Computed properties of NbVCo3Cu3 (P-4m2)

NbVCo3Cu3 was built from MoFeCo3Cu3 (P-4m2; itself made from MnNi3 by substitution) by replacing Mo by Nb, then replacing Fe by V.

We optimised the atoms and lattice with plane-wave PBEsol in GPAW, keeping the symmetry. For comparison we relaxed it with the machine-learned potential SevenNet-l3i5.

Computing times, on virtual CPUs of a shared server
Method | k-points | One run
PBEsol (GPAW) | 11×11×5 | 3.9 min on 8 CPUs
SevenNet-l3i5 | n/a | under 1 s on 1 CPU
One run is the wall time to compute the 8-atom cell from scratch, at fixed geometry with those k-points, plus any analysis of its bands, orbitals and charges, which differs between methods.

The density of states is a broadened average over interpolated bands, and can be 20% or more from the value at the Fermi level itself. The spins were started parallel, and another order may lie lower.

{"space_group": "P-4m2 (No. 115)", "abc_angstrom": [3.583, 3.583, 7.315], "angles": [90, 90, 90], "sites": [["V", "1a", 0, 0, 0], ["Co", "2g", 0.5, 0, 0.239], ["Co", "1c", 0.5, 0.5, 0.5], ["Cu", "1b", 0.5, 0.5, 0], ["Cu", "2g", 0, 0.5, 0.2436], ["Nb", "1d", 0, 0, 0.5]]}

Property | PBEsol | SevenNet-l3i5
Formation energy (eV/atom) | 0.062 | 0.030
Spin moment per atom (μB) | 0.17 | n/a
Volume per atom (Å³) | 11.74 | 12.04
Bulk modulus (GPa) | n/a | 216
Density of states at E_F (states/eV per atom) | 1.03 | n/a

It has no band gap in PBEsol, and the states at the Fermi level are mainly Co d and V d.

At 0 K, SevenNet-l3i5 finds it unstable, with imaginary vibration in a supercell of 32 atoms (down to 42i cm⁻¹). In PBEsol it is unstable against its elements.